Relaxed structures: Hf2ZrSnSe8

In Hf2ZrSnSe8, a fraction x of the Se atoms was replaced by S. Every composition used one cell of 12 atoms with 8 of these sites, and the atoms and the lattice relaxed.

Hf2ZrSnSe8 (C2/m), relaxed in r2SCAN+rVV10 (VASP):
{"group": "C2/m", "cell": {"a": 13.145, "b": 7.58, "c": 7.689, "beta": 124.69}, "sites": [["Hf", "4f", 0.25, 0.25, 0.5], ["Se", "4i", 0.2484, 0, 0.2527], ["Se", "4i", 0.2496, 0, 0.7452], ["Se", "8j", 0.0028, 0.2481, 0.2511], ["Sn", "2d", 0, 0.5, 0.5], ["Zr", "2c", 0, 0, 0.5]]}

Hf2ZrSnSe7S (Cm), relaxed in rev-vdW-DF2 (VASP):
{"group": "Cm", "cell": {"a": 13.074, "b": 7.531, "c": 7.642, "beta": 124.72}, "sites": [["Hf", "4b", 0.2487, 0.2469, 0.4988], ["S", "2a", 0.2415, 0, 0.7194], ["Se", "2a", 0.2488, 0, 0.2476], ["Se", "2a", 0.2492, 0.5, 0.2493], ["Se", "2a", 0.2586, 0.5, 0.7572], ["Se", "4b", 0.0003, 0.251, 0.2473], ["Se", "4b", 0.4986, 0.2583, 0.7595], ["Sn", "2a", 0.0049, 0.5, 0.5157], ["Zr", "2a", 0.0019, 0, 0.4995]]}

Hf2ZrSnSe3S5 (P1), relaxed in rev-vdW-DF2 (VASP):
12
Lattice="3.746 2.1774 6.1392 -3.6528 2.1509 6.0941 0.0236 -4.2635 6.0965" pbc="T T T"
Zr 0.016 -2.145 3.121
Hf -1.862 1.072 3.147
Hf 1.906 1.083 3.191
S 0.019 0.029 4.538
Se 0.067 -2.244 7.531
Se -1.849 1.182 7.515
S 2.019 1.201 7.727
Sn 0.082 0.02 8.953
S -1.772 -1.048 10.573
S 0.056 2.13 10.615
Se 1.819 -1.006 10.805
S 0.082 0.051 13.935

Hf2ZrSnSeS7 (P1), relaxed in rev-vdW-DF2 (VASP):
12
Lattice="3.6709 2.1272 5.9905 -3.666 2.138 5.9839 0.0118 -4.242 5.9808" pbc="T T T"
Hf 1.836 1.059 3.025
Zr 0.015 -2.154 3.131
Hf -1.851 1.095 3.092
S -0.007 0.023 4.489
Se 1.941 1.137 7.339
S -0.003 -2.216 7.515
S -1.922 1.124 7.515
Sn 0.016 0.023 8.79
S 1.792 -1.066 10.426
S -1.751 -1.034 10.44
S -0.003 2.11 10.416
S 0.021 0.018 13.597

Hf2ZrSnS8 (C2/m), relaxed in r2SCAN+rVV10 (VASP):
{"group": "C2/m", "cell": {"a": 12.67, "b": 7.308, "c": 7.324, "beta": 125.2}, "sites": [["Hf", "4f", 0.25, 0.25, 0.5], ["S", "4i", 0.2476, 0, 0.7385], ["S", "4i", 0.2483, 0.5, 0.7416], ["S", "8j", 0.004, 0.2505, 0.2571], ["Sn", "2d", 0, 0.5, 0.5], ["Zr", "2c", 0, 0, 0.5]]}

Hf2ZrSnS8 (C2/m), relaxed in rev-vdW-DF2 (VASP):
{"group": "C2/m", "cell": {"a": 12.581, "b": 7.311, "c": 7.274, "beta": 124.86}, "sites": [["Hf", "4e", 0.25, 0.25, 0], ["S", "4i", 0.2487, 0, 0.2441], ["S", "4i", 0.249, 0, 0.7546], ["S", "8j", 0.003, 0.2481, 0.7538], ["Sn", "2d", 0, 0.5, 0.5], ["Zr", "2c", 0, 0, 0.5]]}
